Relaxed structures: Ba2SrCaAg

In Ba2SrCaAg, every Ag atom was replaced by Cu, Cd or Au. Each began in the structure of Ba2SrCaAg, and the atoms and the lattice relaxed within its symmetry.

Ba2SrCaAg (P4/mmm), relaxed in r2SCAN (our DFT code):
{"group": "P4/mmm", "cell": {"a": 6.53, "c": 6.065}, "sites": [["Ag", "1d", 0.5, 0.5, 0.5], ["Ba", "2e", 0, 0.5, 0.5], ["Ca", "1c", 0.5, 0.5, 0], ["Sr", "1a", 0, 0, 0]]}

Ba2SrCaAg (P4/mmm), relaxed in PBEsol (our DFT code):
{"group": "P4/mmm", "cell": {"a": 6.386, "c": 5.947}, "sites": [["Ag", "1d", 0.5, 0.5, 0.5], ["Ba", "2e", 0, 0.5, 0.5], ["Ca", "1c", 0.5, 0.5, 0], ["Sr", "1a", 0, 0, 0]]}

Ba2SrCaAg (P4/mmm), relaxed in r2SCAN+SOC (our DFT code):
{"group": "P4/mmm", "cell": {"a": 6.531, "c": 6.061}, "sites": [["Ag", "1d", 0.5, 0.5, 0.5], ["Ba", "2e", 0, 0.5, 0.5], ["Ca", "1c", 0.5, 0.5, 0], ["Sr", "1a", 0, 0, 0]]}

Ba2SrCaAg (P4/mmm), relaxed in vdW-DF-cx (SIESTA):
{"group": "P4/mmm", "cell": {"a": 6.381, "c": 5.69}, "sites": [["Ag", "1d", 0.5, 0.5, 0.5], ["Ba", "2e", 0, 0.5, 0.5], ["Ca", "1c", 0.5, 0.5, 0], ["Sr", "1a", 0, 0, 0]]}

Ba2SrCaCu (P4/mmm), relaxed in PBEsol (our DFT code):
{"group": "P4/mmm", "cell": {"a": 6.211, "c": 5.841}, "sites": [["Ba", "2e", 0, 0.5, 0.5], ["Ca", "1c", 0.5, 0.5, 0], ["Cu", "1d", 0.5, 0.5, 0.5], ["Sr", "1a", 0, 0, 0]]}

Ba2SrCaCu (P4/mmm), relaxed in r2SCAN+SOC (our DFT code):
{"group": "P4/mmm", "cell": {"a": 6.366, "c": 5.963}, "sites": [["Ba", "2e", 0, 0.5, 0.5], ["Ca", "1c", 0.5, 0.5, 0], ["Cu", "1d", 0.5, 0.5, 0.5], ["Sr", "1a", 0, 0, 0]]}

Ba2SrCaCu (P4/mmm), relaxed in vdW-DF-cx (SIESTA):
{"group": "P4/mmm", "cell": {"a": 6.225, "c": 5.572}, "sites": [["Ba", "2e", 0, 0.5, 0.5], ["Ca", "1c", 0.5, 0.5, 0], ["Cu", "1d", 0.5, 0.5, 0.5], ["Sr", "1a", 0, 0, 0]]}

Ba2SrCaCd (P4/mmm), relaxed in PBEsol (our DFT code):
{"group": "P4/mmm", "cell": {"a": 6.526, "c": 6.113}, "sites": [["Ba", "2e", 0, 0.5, 0.5], ["Ca", "1c", 0.5, 0.5, 0], ["Cd", "1d", 0.5, 0.5, 0.5], ["Sr", "1a", 0, 0, 0]]}

Ba2SrCaCd (P4/mmm), relaxed in r2SCAN+SOC (our DFT code):
{"group": "P4/mmm", "cell": {"a": 6.685, "c": 6.223}, "sites": [["Ba", "2e", 0, 0.5, 0.5], ["Ca", "1c", 0.5, 0.5, 0], ["Cd", "1d", 0.5, 0.5, 0.5], ["Sr", "1a", 0, 0, 0]]}

Ba2SrCaCd (P4/mmm), relaxed in vdW-DF-cx (SIESTA):
{"group": "P4/mmm", "cell": {"a": 6.438, "c": 5.87}, "sites": [["Ba", "2e", 0, 0.5, 0.5], ["Ca", "1c", 0.5, 0.5, 0], ["Cd", "1d", 0.5, 0.5, 0.5], ["Sr", "1a", 0, 0, 0]]}

Ba2SrCaAu (P4/mmm), relaxed in PBEsol (our DFT code):
{"group": "P4/mmm", "cell": {"a": 6.322, "c": 5.875}, "sites": [["Au", "1d", 0.5, 0.5, 0.5], ["Ba", "2e", 0, 0.5, 0.5], ["Ca", "1c", 0.5, 0.5, 0], ["Sr", "1a", 0, 0, 0]]}

Ba2SrCaAu (P4/mmm), relaxed in r2SCAN+SOC (our DFT code):
{"group": "P4/mmm", "cell": {"a": 6.455, "c": 5.956}, "sites": [["Au", "1d", 0.5, 0.5, 0.5], ["Ba", "2e", 0, 0.5, 0.5], ["Ca", "1c", 0.5, 0.5, 0], ["Sr", "1a", 0, 0, 0]]}

Ba2SrCaAu (P4/mmm), relaxed in vdW-DF-cx (SIESTA):
{"group": "P4/mmm", "cell": {"a": 6.337, "c": 5.655}, "sites": [["Au", "1d", 0.5, 0.5, 0.5], ["Ba", "2e", 0, 0.5, 0.5], ["Ca", "1c", 0.5, 0.5, 0], ["Sr", "1a", 0, 0, 0]]}

Ba2SrCaCu (P4/mmm), held on the lattice of Ba2SrCaAg, relaxed in r2SCAN (our DFT code):
{"group": "P4/mmm", "cell": {"a": 6.53, "c": 6.065}, "sites": [["Ba", "2e", 0, 0.5, 0.5], ["Ca", "1c", 0.5, 0.5, 0], ["Cu", "1d", 0.5, 0.5, 0.5], ["Sr", "1a", 0, 0, 0]]}

Ba2SrCaCu (P4/mmm), held on the lattice of Ba2SrCaAg, relaxed in PBEsol (our DFT code):
{"group": "P4/mmm", "cell": {"a": 6.386, "c": 5.947}, "sites": [["Ba", "2e", 0, 0.5, 0.5], ["Ca", "1c", 0.5, 0.5, 0], ["Cu", "1d", 0.5, 0.5, 0.5], ["Sr", "1a", 0, 0, 0]]}

Ba2SrCaCu (P4/mmm), held on the lattice of Ba2SrCaAg, relaxed in r2SCAN+SOC (our DFT code):
{"group": "P4/mmm", "cell": {"a": 6.531, "c": 6.062}, "sites": [["Ba", "2e", 0, 0.5, 0.5], ["Ca", "1c", 0.5, 0.5, 0], ["Cu", "1d", 0.5, 0.5, 0.5], ["Sr", "1a", 0, 0, 0]]}

Ba2SrCaCu (P4/mmm), held on the lattice of Ba2SrCaAg, relaxed in vdW-DF-cx (SIESTA):
{"group": "P4/mmm", "cell": {"a": 6.382, "c": 5.69}, "sites": [["Ba", "2e", 0, 0.5, 0.5], ["Ca", "1c", 0.5, 0.5, 0], ["Cu", "1d", 0.5, 0.5, 0.5], ["Sr", "1a", 0, 0, 0]]}
